Tetragonal Sc4Ru2LiCu from first principles

Sc4Ru2LiCu was built from Sc2IrCu (Fm-3m) by replacing Ir by Ru, then making a 1 + 1 superlattice of Cu and Li (001) planes.

Our DFT code relaxed the cell in r2SCAN, with our DFT code's soft PAW datasets, plane waves to 500 eV, Gaussian smearing of 0.1 eV. A copy was also relaxed with the hybrid HSE06 (our DFT code), PBEsol (our DFT code) and the machine-learned potential PET-OMat-S.

Computing times, on virtual CPUs of a shared AMD EPYC server
Method | k-points | One run
r2SCAN (our DFT code) | 8×8×6 | 58 s on 1 CPU
r2SCAN (GPAW) | 8×8×6 | not given
PBEsol (our DFT code) | 8×8×6 | 60 s on 1 CPU
v2-sregTM (VASP) | 8×8×6 | not given
r2SCAN+SOC (our DFT code) | 8×8×6 | 65 s on 2 CPUs
HSE06 (our DFT code) | 8×8×6 | 78 s on 8 CPUs
PET-OMat-S | n/a | under 1 s on 1 CPU
One run is the wall time to compute the 8-atom cell from scratch, at fixed geometry with those k-points, plus any analysis of its bands, orbitals and charges, which differs between methods.

HSE06 tends to make a metal's bands too wide and its moments too large, so a GGA is often nearer to measurement. The density of states is a broadened average over interpolated bands, and can be 20% or more from the value at the Fermi level itself.

data_Sc4Ru2LiCu
_symmetry_space_group_name_H-M 'P4/mmm'
_symmetry_Int_Tables_number 123
_cell_length_a 4.574
_cell_length_b 4.574
_cell_length_c 6.47
_cell_angle_alpha 90
_cell_angle_beta 90
_cell_angle_gamma 90
loop_
_atom_site_label
_atom_site_fract_x
_atom_site_fract_y
_atom_site_fract_z
Sc1 0 0.5 0.2548
Li1 0.5 0.5 0
Cu1 0 0 0.5
Ru1 0 0 0
Ru2 0.5 0.5 0.5

At 0 K, PBEsol finds no imaginary vibration at the zone centre.

Formation energy (eV/atom): r2SCAN gives −0.424, HSE06 gives −0.477, PBEsol gives −0.379, PET-OMat-S gives −0.391
Volume per atom (Å³): r2SCAN gives 16.92, HSE06 gives 16.94, PBEsol gives 16.46, PET-OMat-S gives 17.16
Bulk modulus (GPa): PBEsol gives 109, PET-OMat-S gives 98
Density of states within 0.4 eV of E_F (states/eV per atom): r2SCAN gives 0.57, HSE06 gives 0.50, PBEsol gives 0.59
Shear modulus (GPa): PBEsol gives 42, PET-OMat-S gives 39
Debye temperature from elasticity (K): PBEsol gives 354, PET-OMat-S gives 345

It has no band gap in r2SCAN. It has none in HSE06 either.